Relaxed structures: Zr5Sn3S

One point defect at a time was put into Zr5Sn3S: S vacancy; Zr-on-Sn antisite; Sn interstitial. The perfect cell has 36 atoms. Its lattice was held, and the atoms relaxed.

Zr5Sn3S (P63/mcm), relaxed in r2SCAN:
{"group": "P6_3/mcm", "cell": {"a": 8.556, "c": 5.992}, "sites": [["S", "2b", 0, 0, 0], ["Sn", "6g", 0, 0.3997, 0.25], ["Zr", "4d", "1/3", "2/3", 0], ["Zr", "6g", 0, 0.2519, 0.75]]}

Zr5Sn3S (P63/mcm), relaxed in PBEsol:
{"group": "P6_3/mcm", "cell": {"a": 8.47, "c": 5.926}, "sites": [["S", "2b", 0, 0, 0], ["Sn", "6g", 0, 0.3997, 0.75], ["Zr", "4d", "1/3", "2/3", 0], ["Zr", "6g", 0, 0.2504, 0.25]]}

A neutral S vacancy in Zr5Sn3S (P63/mcm), 36-atom cell, relaxed in r2SCAN:
{"group": "P-31m", "cell": {"a": 8.556, "c": 11.984}, "sites": [["S", "1b", 0, 0, 0.5], ["S", "2e", 0, 0, 0.2342], ["Sn", "6k", 0, 0.3946, 0.875], ["Sn", "6k", 0, 0.3998, 0.3754], ["Zr", "2c", "1/3", "2/3", 0], ["Zr", "2d", "1/3", "2/3", 0.5], ["Zr", "4h", "1/3", "2/3", 0.25], ["Zr", "6k", 0, 0.2488, 0.6298], ["Zr", "6k", 0, 0.2523, 0.1161]]}

A neutral S vacancy in Zr5Sn3S (P63/mcm), 36-atom cell, relaxed in PBEsol:
{"group": "P-31m", "cell": {"a": 8.47, "c": 11.852}, "sites": [["S", "1b", 0, 0, 0.5], ["S", "2e", 0, 0, 0.234], ["Sn", "6k", 0, 0.3945, 0.8749], ["Sn", "6k", 0, 0.4002, 0.3755], ["Zr", "2c", "1/3", "2/3", 0], ["Zr", "2d", "1/3", "2/3", 0.5], ["Zr", "4h", "1/3", "2/3", 0.2501], ["Zr", "6k", 0, 0.2466, 0.6302], ["Zr", "6k", 0, 0.2519, 0.1163]]}

A neutral Zr-on-Sn antisite in Zr5Sn3S (P63/mcm), 36-atom cell, relaxed in r2SCAN:
{"group": "Amm2", "cell": {"a": 11.984, "b": 14.82, "c": 8.556}, "sites": [["S", "4c", 0.1266, 0, 0.9983], ["S", "4c", 0.3761, 0, 0.9975], ["Sn", "2b", 0.5, 0, 0.3977], ["Sn", "4c", 0.2395, 0, 0.5943], ["Sn", "4d", 0, 0.1993, 0.8024], ["Sn", "4e", 0.5, 0.1998, 0.8008], ["Sn", "8f", 0.2525, 0.1999, 0.2], ["Zr", "2a", 0, 0, 0.4047], ["Zr", "2a", 0, 0, 0.752], ["Zr", "2b", 0.5, 0, 0.7453], ["Zr", "4c", 0.2508, 0, 0.2484], ["Zr", "4d", 0, 0.1217, 0.1297], ["Zr", "4e", 0.5, 0.1264, 0.1253], ["Zr", "8f", 0.1257, 0.1688, 0.5016], ["Zr", "8f", 0.2518, 0.1258, 0.8746], ["Zr", "8f", 0.3763, 0.1653, 0.5005]]}

A neutral Zr-on-Sn antisite in Zr5Sn3S (P63/mcm), 36-atom cell, relaxed in PBEsol:
{"group": "Amm2", "cell": {"a": 11.852, "b": 14.671, "c": 8.47}, "sites": [["S", "4c", 0.1265, 0, 0.9994], ["S", "4c", 0.376, 0, 0.0026], ["Sn", "2b", 0.5, 0, 0.6023], ["Sn", "4c", 0.2406, 0, 0.4045], ["Sn", "4d", 0, 0.1994, 0.1983], ["Sn", "4e", 0.5, 0.2, 0.1996], ["Sn", "8f", 0.252, 0.2003, 0.8003], ["Zr", "2a", 0, 0, 0.2442], ["Zr", "2a", 0, 0, 0.5944], ["Zr", "2b", 0.5, 0, 0.2533], ["Zr", "4c", 0.2522, 0, 0.7521], ["Zr", "4d", 0, 0.1216, 0.8712], ["Zr", "4e", 0.5, 0.1256, 0.876], ["Zr", "8f", 0.1255, 0.1677, 0.5001], ["Zr", "8f", 0.2513, 0.1248, 0.1245], ["Zr", "8f", 0.376, 0.1653, 0.4997]]}

A neutral Sn interstitial in Zr5Sn3S (P63/mcm), 36-atom cell, relaxed in r2SCAN:
37
Lattice="8.5563 0 0 -4.2781 7.4099 0 0 0 11.9837" pbc="T T T"
Zr 2.061 0 0.897
Zr 7.339 1.989 1.298
Zr 3.061 5.421 1.298
Sn 5.113 0 1.441
Sn 1.543 2.956 1.487
Sn 5.821 4.454 1.487
Sn 8.373 0 2.857
Zr 4.107 2.307 3.025
Zr -0.171 5.103 3.025
S 2.346 0 3.257
Sn 6.812 2.917 4.399
Sn 2.534 4.493 4.399
Zr 1.12 1.917 4.62
Zr -3.158 5.493 4.62
Zr 6.374 0 4.705
Sn 3.659 0 5.246
S 0.032 0 6.001
Zr 4.286 2.609 6.038
Zr 0.007 4.8 6.038
Zr 7.46 1.874 7.455
Sn 1.702 2.949 7.53
Sn -2.576 4.461 7.53
Zr 3.182 5.536 7.455
Zr 2.07 0 7.615
Sn 5.16 0 7.642
S 8.424 0 8.968
Zr 4.228 2.509 8.984
Zr -0.05 4.901 8.984
Sn 3.356 0 10.335
Zr 0.972 1.874 10.437
Zr 5.25 5.536 10.437
Zr 6.29 0 10.47
Sn 6.75 2.984 10.45
Sn 2.472 4.426 10.45
S 8.341 0 11.867
Zr 4.166 2.443 11.964
Zr -0.112 4.967 11.964

A neutral Sn interstitial in Zr5Sn3S (P63/mcm), 36-atom cell, relaxed in PBEsol:
37
Lattice="8.4702 0 0 -4.2351 7.3354 0 0 0 11.8525" pbc="T T T"
Zr 2.037 0 0.869
Zr 7.255 1.972 1.285
Zr 3.02 5.364 1.285
Sn 5.063 0 1.414
Sn 1.522 2.917 1.479
Sn 5.757 4.418 1.479
Sn 8.309 0 2.823
Zr 4.065 2.27 2.993
Zr -0.17 5.065 2.993
S 2.376 0 3.192
Sn 6.752 2.886 4.344
Sn 2.517 4.449 4.344
Zr 6.301 0 4.636
Zr 1.128 1.873 4.578
Zr -3.107 5.462 4.578
Sn 3.61 0 5.212
S 0.005 0 5.934
Zr 4.25 2.59 5.972
Zr 0.015 4.745 5.972
Zr 7.392 1.847 7.376
Zr 3.156 5.488 7.376
Zr 2.018 0 7.535
Sn 1.689 2.917 7.451
Sn -2.546 4.418 7.451
Sn 5.112 0 7.566
S 8.328 0 8.881
Zr 4.186 2.485 8.885
Zr -0.049 4.85 8.885
Sn 3.32 0 10.209
Zr 0.952 1.843 10.324
Sn 6.679 2.954 10.336
Sn 2.444 4.381 10.336
Zr 5.187 5.493 10.324
Zr 6.226 0 10.355
S 8.242 0 11.748
Zr 4.123 2.422 11.832
Zr -0.112 4.914 11.832
